Relaxed structures: La3YO6

In La3YO6, one O atom in 24 (site 1 of 2) was replaced by N or P. All runs used one cell of 40 atoms, in which the atoms and the lattice relaxed.

La3YO6 (R-3), relaxed in HSE06:
{"group": "R-3", "cell": {"a": 10.111, "c": 11.774}, "sites": [["La", "18f", 0.0384, 0.2659, 0.2092], ["O", "18f", 0.0273, 0.1844, 0.8773], ["O", "18f", 0.0309, 0.2126, 0.4057], ["Y", "3a", 0, 0, 0], ["Y", "3b", 0, 0, 0.5]]}

La3YO6 (R-3), relaxed in r2SCAN+D3(BJ):
{"group": "R-3", "cell": {"a": 10.121, "c": 11.744}, "sites": [["La", "18f", 0.0385, 0.2661, 0.2088], ["O", "18f", 0.0273, 0.1847, 0.8776], ["O", "18f", 0.03, 0.2119, 0.4056], ["Y", "3a", 0, 0, 0], ["Y", "3b", 0, 0, 0.5]]}

N substituting for O (site 1 of 2) in La3YO6 (R-3), 1 in 24, spin-polarized, relaxed in HSE06:
40
Lattice="-0.005 -5.8217 -7.8592 5.0625 -2.9238 7.8721 -5.0714 -2.9348 7.8739" pbc="T T T"
O -1.242 -7.422 -3.077
O 1.996 -6.105 -3.069
O -0.763 -3.975 -3.075
Y -0.005 -5.835 -1.96
O 0.759 -7.697 -0.851
O -2.006 -5.577 -0.856
O 1.241 -4.245 -0.859
O 3.317 -8.526 1.457
La 0.936 -8.15 1.464
O -4.033 -7.388 1.476
La -2.567 -5.506 1.453
La 1.58 -3.806 1.452
O 0.672 -1.595 1.451
La -2.578 -9.078 2.493
O -1.089 -7.177 2.484
La 4.084 -6.422 2.491
O 1.701 -6.057 2.482
N -0.678 -4.191 2.501
La -1.541 -1.979 2.451
Y 0.006 -5.869 3.984
La 1.538 -9.697 5.405
O 0.658 -7.475 5.407
O -1.723 -5.625 5.426
La -4.103 -5.267 5.404
O 1.081 -4.488 5.419
La 2.566 -2.598 5.397
O -0.669 -10.081 6.43
La -1.547 -7.852 6.426
La 2.507 -6.182 6.428
O 4.001 -4.307 6.429
La -0.96 -3.521 6.403
O -3.338 -3.175 6.427
Y -5.067 -2.937 7.867
O -1.221 -7.45 8.737
O 1.962 -6.113 8.725
O -0.779 -3.974 8.731
Y -0.003 -5.837 9.847
O 1.231 -4.244 10.944
O 0.727 -7.71 10.967
O -1.996 -5.567 10.956

N substituting for O (site 1 of 2) in La3YO6 (R-3), 1 in 24, spin-polarized, relaxed in PBEsol:
40
Lattice="-0.0051 -5.7962 -7.8197 5.0325 -2.8948 7.8206 -5.0483 -2.9099 7.8252" pbc="T T T"
O -1.24 -7.384 -3.052
O 1.988 -6.069 -3.056
O -0.764 -3.946 -3.057
Y -0.006 -5.801 -1.954
O 0.761 -7.654 -0.852
O -2.007 -5.547 -0.87
O 1.235 -4.213 -0.872
Y 0.002 -0.007 -0.004
La -2.551 -5.471 1.434
La 1.568 -3.787 1.434
O 0.665 -1.593 1.448
O 3.297 -8.485 1.455
La 0.928 -8.104 1.456
O -4.015 -7.347 1.463
La -1.529 -1.994 2.442
La -2.569 -9.026 2.465
O -1.09 -7.128 2.464
La 4.064 -6.38 2.465
O 1.69 -6.011 2.458
N -0.683 -4.151 2.473
Y -0.006 -5.807 3.947
La 1.526 -9.63 5.362
O 0.648 -7.417 5.351
O -1.721 -5.58 5.394
La -4.086 -5.228 5.367
O 1.073 -4.448 5.387
La 2.548 -2.572 5.362
O -0.672 -10.01 6.381
La -1.545 -7.796 6.371
La 2.49 -6.136 6.373
O 3.974 -4.272 6.381
La -0.957 -3.486 6.359
O -3.322 -3.15 6.388
O -1.219 -7.403 8.678
O 1.953 -6.069 8.668
O -0.781 -3.93 8.685
Y -0.009 -5.795 9.779
O 0.718 -7.659 10.885
O -1.993 -5.524 10.881
O 1.226 -4.21 10.869

N substituting for O (site 1 of 2) in La3YO6 (R-3), 1 in 24, spin-polarized, relaxed in r2SCAN:
40
Lattice="-0.0055 -5.8415 -7.8734 5.0768 -2.9284 7.8826 -5.0885 -2.9415 7.8852" pbc="T T T"
O -1.242 -7.444 -3.082
O 1.999 -6.119 -3.078
O -0.77 -3.99 -3.083
Y -0.006 -5.853 -1.965
O 0.765 -7.715 -0.852
O -2.013 -5.6 -0.862
O 1.239 -4.256 -0.866
O 3.325 -8.553 1.458
La 0.937 -8.175 1.468
O -4.048 -7.411 1.474
La -2.577 -5.523 1.453
La 1.586 -3.817 1.451
O 0.674 -1.603 1.451
La -2.587 -9.105 2.492
O -1.096 -7.194 2.49
La 4.095 -6.438 2.49
O 1.704 -6.069 2.486
N -0.683 -4.197 2.505
La -1.544 -1.994 2.455
Y 0.002 -5.877 3.988
La 1.542 -9.722 5.41
O 0.657 -7.494 5.403
O -1.731 -5.639 5.433
La -4.117 -5.281 5.412
O 1.084 -4.497 5.426
La 2.571 -2.603 5.406
O -0.675 -10.107 6.44
La -1.555 -7.874 6.428
La 2.515 -6.197 6.432
O 4.011 -4.318 6.44
La -0.964 -3.526 6.409
O -3.348 -3.183 6.44
Y -5.085 -2.945 7.88
O -1.221 -7.469 8.745
O 1.965 -6.124 8.735
O -0.785 -3.984 8.744
Y -0.005 -5.852 9.859
O 0.728 -7.726 10.98
O -2 -5.584 10.973
O 1.23 -4.255 10.959

N substituting for O (site 1 of 2) in La3YO6 (R-3), 1 in 24, spin-polarized, relaxed in r2SCAN+D3(BJ):
40
Lattice="-0.0051 -5.8276 -7.845 5.0644 -2.9213 7.8539 -5.0765 -2.9341 7.8569" pbc="T T T"
O -1.236 -7.427 -3.072
O 1.994 -6.101 -3.068
O -0.771 -3.983 -3.072
Y -0.005 -5.839 -1.958
O -2.008 -5.591 -0.858
O 1.232 -4.245 -0.862
O 0.767 -7.695 -0.848
La -2.571 -5.509 1.449
La 1.581 -3.808 1.446
O 0.671 -1.6 1.446
O 3.316 -8.532 1.452
La 0.936 -8.156 1.464
O -4.037 -7.392 1.469
La -1.541 -1.99 2.444
La -2.58 -9.083 2.481
O -1.094 -7.177 2.482
La 4.085 -6.422 2.479
O 1.701 -6.054 2.477
N -0.682 -4.186 2.496
Y 0.002 -5.863 3.973
La 1.538 -9.698 5.392
O 0.656 -7.475 5.383
O -1.728 -5.625 5.413
La -4.107 -5.268 5.394
O 1.082 -4.486 5.406
La 2.564 -2.597 5.387
O -0.673 -10.081 6.416
La -1.551 -7.856 6.404
La 2.509 -6.183 6.407
O 4.001 -4.308 6.417
La -0.962 -3.516 6.384
O -3.339 -3.176 6.418
Y -5.073 -2.938 7.852
O -1.214 -7.454 8.713
O 1.961 -6.104 8.703
O -0.787 -3.976 8.711
Y -0.006 -5.837 9.823
O 0.729 -7.704 10.942
O -1.996 -5.574 10.934
O 1.224 -4.242 10.92

P substituting for O (site 1 of 2) in La3YO6 (R-3), 1 in 24, spin-polarized, relaxed in HSE06:
40
Lattice="-0.0037 -5.7617 -7.7809 5.1181 -3.1331 7.9733 -5.0253 -3.0844 7.9315" pbc="T T T"
O -1.267 -7.283 -3.142
O -0.695 -4.007 -3.053
O 2.042 -6.21 -2.958
Y 0.021 -5.908 -1.913
O 0.745 -7.83 -0.835
O -1.943 -5.663 -0.716
O 1.228 -4.35 -0.737
O 3.317 -8.497 1.41
O 0.7 -1.583 1.384
La 0.896 -8.206 1.486
La 1.609 -3.846 1.528
O -3.991 -7.458 1.605
La -2.57 -5.603 1.578
La -1.652 -1.674 2.308
O -1.062 -7.294 2.631
La 4.09 -6.512 2.622
O 1.712 -6.18 2.613
La -2.539 -9.233 2.659
P -0.742 -4.036 3.287
Y 0.179 -6.275 4.269
La 2.613 -2.831 5.435
La -3.992 -5.472 5.458
La 1.645 -9.974 5.573
O 0.784 -7.789 5.684
O -1.619 -6.003 5.7
O 1.257 -4.845 5.711
La -0.893 -3.781 6.395
O -3.24 -3.333 6.411
O 4.141 -4.544 6.518
O -0.573 -10.41 6.554
La -1.5 -8.166 6.635
La 2.684 -6.44 6.65
Y -4.955 -3.05 7.835
O -0.735 -4.189 8.782
O -1.178 -7.695 8.927
O 2.074 -6.359 8.926
Y 0.067 -6.052 9.962
O -1.929 -5.792 11.048
O 1.239 -4.333 10.977
O 0.742 -7.974 11.141

P substituting for O (site 1 of 2) in La3YO6 (R-3), 1 in 24, spin-polarized, relaxed in PBEsol:
40
Lattice="-0.005 -5.7163 -7.7279 5.0904 -3.1154 7.925 -4.9972 -3.0679 7.8824" pbc="T T T"
O -1.245 -7.292 -3.101
O -0.7 -3.992 -3.037
O 2.04 -6.167 -2.93
Y 0.028 -5.87 -1.897
O 0.757 -7.77 -0.828
O -1.934 -5.636 -0.718
O 1.217 -4.308 -0.741
O 3.293 -8.422 1.39
O 0.684 -1.58 1.382
La 0.888 -8.146 1.482
La 1.583 -3.828 1.531
O -3.968 -7.407 1.608
La -2.548 -5.556 1.583
La -1.644 -1.662 2.279
La -2.526 -9.168 2.643
O -1.067 -7.236 2.62
La 4.067 -6.462 2.605
O 1.699 -6.123 2.591
P -0.758 -3.992 3.298
Y 0.176 -6.229 4.243
La -3.962 -5.445 5.426
La 2.601 -2.818 5.403
La 1.637 -9.914 5.545
O 0.782 -7.737 5.667
O -1.608 -5.962 5.675
O 1.253 -4.809 5.683
La -0.887 -3.744 6.343
O -3.224 -3.319 6.367
O -0.559 -10.338 6.508
O 4.12 -4.521 6.471
La -1.489 -8.114 6.6
La 2.675 -6.408 6.607
Y -4.924 -3.033 7.785
O -0.737 -4.155 8.735
O -1.176 -7.648 8.882
O 2.075 -6.318 8.882
Y 0.062 -6.012 9.9
O 1.233 -4.292 10.905
O -1.929 -5.757 10.974
O 0.74 -7.919 11.07

P substituting for O (site 1 of 2) in La3YO6 (R-3), 1 in 24, spin-polarized, relaxed in r2SCAN:
40
Lattice="-0.0024 -5.777 -7.7922 5.1326 -3.1389 7.9821 -5.0438 -3.091 7.9426" pbc="T T T"
O -1.266 -7.316 -3.133
O -0.701 -4.028 -3.062
O 2.048 -6.223 -2.964
Y 0.023 -5.924 -1.916
O 0.755 -7.841 -0.837
O -1.946 -5.685 -0.716
O 1.225 -4.353 -0.745
O 3.324 -8.515 1.399
O 0.697 -1.589 1.384
La 0.896 -8.225 1.488
La 1.612 -3.854 1.527
O -4.007 -7.478 1.607
La -2.582 -5.615 1.582
La -1.655 -1.676 2.309
O -1.071 -7.31 2.642
La 4.1 -6.524 2.622
O 1.716 -6.191 2.616
La -2.547 -9.254 2.66
P -0.75 -4.045 3.285
Y 0.178 -6.287 4.275
La 2.621 -2.841 5.443
La -4.002 -5.49 5.468
La 1.649 -10 5.58
O 0.787 -7.808 5.693
O -1.622 -6.016 5.711
O 1.261 -4.854 5.721
La -0.899 -3.778 6.395
O -3.253 -3.343 6.422
O 4.154 -4.557 6.524
O -0.574 -10.433 6.559
La -1.505 -8.188 6.641
La 2.695 -6.457 6.657
Y -4.972 -3.057 7.846
O -0.745 -4.198 8.791
O -1.179 -7.712 8.937
O 2.075 -6.369 8.937
Y 0.063 -6.063 9.972
O 1.237 -4.337 10.989
O -1.938 -5.807 11.062
O 0.739 -7.984 11.156

P substituting for O (site 1 of 2) in La3YO6 (R-3), 1 in 24, spin-polarized, relaxed in r2SCAN+D3(BJ):
40
Lattice="-0.0002 -5.7551 -7.7635 5.1169 -3.1339 7.9563 -5.0314 -3.0852 7.9192" pbc="T T T"
O -1.256 -7.31 -3.118
O -0.705 -4.024 -3.054
O 2.043 -6.2 -2.953
Y 0.025 -5.907 -1.908
O 0.76 -7.813 -0.83
O -1.938 -5.677 -0.708
O 1.215 -4.336 -0.743
O 3.312 -8.483 1.389
O 0.691 -1.587 1.377
La 0.893 -8.198 1.487
La 1.604 -3.845 1.524
O -3.996 -7.454 1.61
La -2.571 -5.596 1.586
La -1.65 -1.669 2.297
O -1.071 -7.286 2.639
La 4.088 -6.503 2.615
O 1.709 -6.166 2.609
La -2.54 -9.226 2.655
P -0.743 -4.026 3.285
Y 0.177 -6.27 4.267
La 2.611 -2.841 5.425
La -3.989 -5.479 5.455
La 1.644 -9.975 5.566
O 0.785 -7.788 5.684
O -1.62 -6.001 5.696
O 1.256 -4.844 5.712
La -0.898 -3.765 6.375
O -3.245 -3.337 6.404
O -0.571 -10.405 6.538
O 4.141 -4.548 6.501
La -1.501 -8.169 6.624
La 2.69 -6.446 6.639
Y -4.96 -3.049 7.822
O -0.75 -4.19 8.764
O -1.173 -7.695 8.911
O 2.073 -6.35 8.914
Y 0.061 -6.047 9.942
O -1.935 -5.798 11.029
O 1.229 -4.32 10.954
O 0.738 -7.958 11.127
